Ti3NbNi2 (Fmm2)

This crystal was built from Ta2Ni (I4/mcm) by replacing 25% of the Ta by Nb in an ordered pattern, then replacing Ta by Ti.

How was it computed?
Structure relaxed by r2SCAN in a DFT program. Relaxed separately: the hybrid HSE06, PBEsol and the machine-learned potential PET-OMat-S.

Computing times, on virtual CPUs of a shared AMD EPYC server
Method | k-points | One run
r2SCAN | 9×9×9 | 70 s on 1 CPU
PBEsol | 9×9×9 | 49 s on 1 CPU
r2SCAN+rVV10 | 9×9×9 | 51 s on 1 CPU
HSE06 | 7×7×7 | 85 s on 4 CPUs
PET-OMat-S | n/a | under 1 s on 1 CPU
One run is the wall time to compute the 6-atom cell from scratch, at fixed geometry with those k-points, plus any analysis of its bands, orbitals and charges, which differs between methods.

The properties listed below are for a state with no moment on Ni. HSE06 tends to make a metal's bands too wide and its moments too large, so a GGA is often nearer to measurement. The density of states is a broadened average over interpolated bands, and can be 20% or more from the value at the Fermi level itself.

Where are the atoms?
data_Ti3NbNi2
_symmetry_space_group_name_H-M 'Fmm2'
_symmetry_Int_Tables_number 42
_cell_length_a 4.882
_cell_length_b 8.943
_cell_length_c 8.152
_cell_angle_alpha 90
_cell_angle_beta 90
_cell_angle_gamma 90
loop_
_atom_site_label
_atom_site_fract_x
_atom_site_fract_y
_atom_site_fract_z
Ni1 0.25 0.25 0.2514
Nb1 0 0 0.6598
Ti1 0 0 0.3374
Ti2 0 0.3453 0.4999

What does the calculation predict?
Property | r2SCAN | HSE06 | PBEsol | PET-OMat-S
Formation energy (eV/atom) | −0.267 | −0.220 | −0.284 | −0.265
Volume per atom (Å³) | 14.83 | 14.71 | 14.51 | 14.99
Bulk modulus (GPa) | n/a | n/a | 167 | 142
Density of states at E_F (states/eV per atom) | 1.07 | 0.80 | 1.14 | n/a
Shear modulus (GPa) | n/a | n/a | 38 | 34
Debye temperature from elasticity (K) | n/a | n/a | 329 | 313
Highest phonon at Γ (cm⁻¹) | 309 | 314 | 319 | 313

It has no band gap in r2SCAN, and the states at the Fermi level are mainly Ti d. It has none in HSE06 either.

What is known of its stability?
At 0 K, r2SCAN finds no imaginary vibration at the zone centre, though HSE06 finds it unstable against strain.